Sc3MoHf3N8 (R-3m)

This crystal was built from Sc3CrHf3N8 (R-3m) by replacing Cr by Mo.

Method
PBEsol: plane-wave DFT (VASP), gave the structure
MACE-MPA-0: machine-learned potential, relaxed for itself

Computing times, on virtual CPUs of a shared Intel Xeon server
Method | k-points | One run
PBEsol (VASP) | 6×6×6 | not given
r2SCAN (Quantum ESPRESSO) | 6×6×6 | 7.6 min on 16 CPUs
MVS (VASP) | 6×6×6 | not given
MACE-MPA-0 | n/a | under 1 s on 1 CPU
PBEsol+DMFT (w2dynamics) | 8×8×8 | not given
One run is the wall time to compute the 15-atom cell from scratch, at fixed geometry with those k-points, plus any analysis of its bands, orbitals and charges, which differs between methods. DMFT's k-points and times are for primitive cells, which can have fewer atoms, and one run covers its bands and all the iterations of its loop.

The density of states is a broadened average over interpolated bands, and can be 20% or more from the value at the Fermi level itself.

Structure
Trigonal, R-3m (No. 166, hexagonal axes), with a = 6.257 Å, c = 15.406 Å
N 6c (0, 0, 0.2514), 18h (0.1596, 0.3191, 0.0774)
Sc 9d (0, 1/2, 1/2)
Mo 3a (0, 0, 0)
Hf 9e (0, 1/2, 0)

Stability
At 0 K, MACE-MPA-0 finds no imaginary vibration at the zone centre.

Properties
Property | Method and value
Formation energy (eV/atom) | PBEsol gives −1.741, MACE-MPA-0 gives −1.633
Volume per atom (Å³) | PBEsol gives 11.61, MACE-MPA-0 gives 11.87
Bulk modulus (GPa) | MACE-MPA-0 gives 210
Density of states within 0.4 eV of E_F (states/eV per atom) | PBEsol gives 0.33

It has no band gap in PBEsol, and the states at the Fermi level are mainly Mo d and N p. The hybrid HSE06 in the program VASP has no result, as it failed a test of convergence. Dynamical mean-field theory (PBEsol+DMFT in w2dynamics; U = 3.7 eV and J = 0.53 eV on Mo d; a static U of 6 eV on N p) describes the paramagnet at 600 K. Such results depend on U and J, and some true Mott insulators stay metals. The paramagnet is a Fermi liquid. It has a mass enhancement of 1.2 and no large unscreened d moment.